Ir4SbAs3S4 (R3)

This crystal was built from IrSbS (P213) by replacing 75% of the Sb by As in an ordered pattern.

HSE06: hybrid DFT (VASP), gave the structure
r2SCAN: meta-GGA DFT (VASP), relaxed for itself
PET-OMat-S: machine-learned potential, relaxed for itself

Computing times, on virtual CPUs of a shared Intel Xeon server
Method | k-points | One run
HSE06 (VASP) | 3×3×3 | not given
r2SCAN (VASP) | 5×5×5 | not given
rSCAN (VASP) | 5×5×5 | not given
TASK (GPAW) | 5×5×5 | 4.3 min on 2 CPUs
PBE0 (VASP) | 3×3×3 | not given
PET-OMat-S | n/a | under 1 s on 1 CPU
One run is the wall time to compute the 12-atom cell from scratch, at fixed geometry with those k-points, plus any analysis of its bands, orbitals and charges, which differs between methods. Semilocal runs correct the energies, forces and stresses of HSE06 (VASP) for a coarse k-mesh, and a single run's time leaves them out.

Spin-orbit coupling is left out of the properties listed below, though the crystal holds Ir and Sb. The formation energy's elemental references include the S8 molecule. The HSE06 k-mesh is coarse, which can put its gap about 0.05 eV off.

{"space_group": "R3 (No. 146, hexagonal axes)", "abc_angstrom": [8.322, 8.322, 10.019], "angles": [90, 90, 120], "sites": [["S", "9b", 0.262, 0.2428, 0.1285], ["S", "3a", 0, 0, 0.6197], ["As", "9b", 0.412, 0.0893, 0.2063], ["Sb", "3a", 0, 0, 0.3788], ["Ir", "9b", 0.1755, 0.3444, 0.3309], ["Ir", "3a", 0, 0, 0.0044]]}

Band gap (eV): HSE06 gives 2.30, r2SCAN gives 1.73
Formation energy (eV/atom): HSE06 gives −0.741, r2SCAN gives −0.658, PET-OMat-S gives −0.519
Volume per atom (Å³): HSE06 gives 16.69, r2SCAN gives 16.99, PET-OMat-S gives 17.28
Bulk modulus (GPa): PET-OMat-S gives 149

In HSE06 the gap is indirect; the conduction edge is mainly As p and S p. PBE0 typically makes a semiconductor's gap 0.5 eV too wide. The hybrid PBE0 in the program VASP disagrees on the band gap, giving 2.97 eV.

At 0 K, PET-OMat-S finds no imaginary vibration at the zone centre. Its HSE06 energy of mixing from IrSbS and IrAsS in the P213 structure is +27 meV/atom.